Computed properties of Be2Cd2HgTe5 (R3m)

The starting structure is that of CdTe (F-43m), with 2/5 of the Cd replaced by Be and 1/5 of the Cd replaced by Hg in one ordered arrangement.

We optimised the atoms and lattice with plane-wave LDA, keeping the symmetry. We then ran r2SCAN on the result. For comparison we relaxed it with the machine-learned potential PET-OMAD-S.

Computing times, on virtual CPUs of a shared Intel Xeon (Granite Rapids) server
Method | k-points | One run
LDA | 6×6×6 | 2.8 min on 1 CPU
r2SCAN | 6×6×6 | 3.5 min on 1 CPU
PET-OMAD-S | n/a | under 1 s on 1 CPU
One run is the wall time to compute the 10-atom cell from scratch, at fixed geometry with those k-points, plus any analysis of its bands, orbitals and charges, which differs between methods.

Spin-orbit coupling is left out of the properties listed below, though the crystal holds Hg and Te.

The crystal is trigonal, R3m (No. 160, hexagonal axes), with a = 4.283 Å, c = 53.503 Å. Its sites are Be 3a (0, 0, 0.4045), 3a (0, 0, 0.7957); Cd 3a (0, 0, 0.0070), 3a (0, 0, 0.1949); Te 3a (0, 0, 0.0585), 3a (0, 0, 0.4494), 3a (0, 0, 0.8403), 3a (0, 0, 0.2460), 3a (0, 0, 0.6523); Hg 3a (0, 0, 0.6013). Be has 4 Te at 2.39 to 2.57 Å; Cd has 4 Te at 2.72 to 2.75 Å; Hg has 4 Te at 2.73 to 2.74 Å.

Property | LDA | PET-OMAD-S | r2SCAN
Band gap (eV) | 0.50 | n/a | 1.07
Formation energy (eV/atom) | −0.227 | −0.235 | n/a
Volume per atom (Å³) | 28.33 | 29.28 | n/a
Bulk modulus (GPa) | n/a | 45 | n/a
Harmonic-mean electron mass (m_e) | 0.070 | n/a | 0.125
Harmonic-mean hole mass (m_e) | 0.16 | n/a | 0.25

In LDA the gap is direct; the valence edge is mainly Te p.

At 0 K, PET-OMAD-S finds a vibration that is very soft or unstable.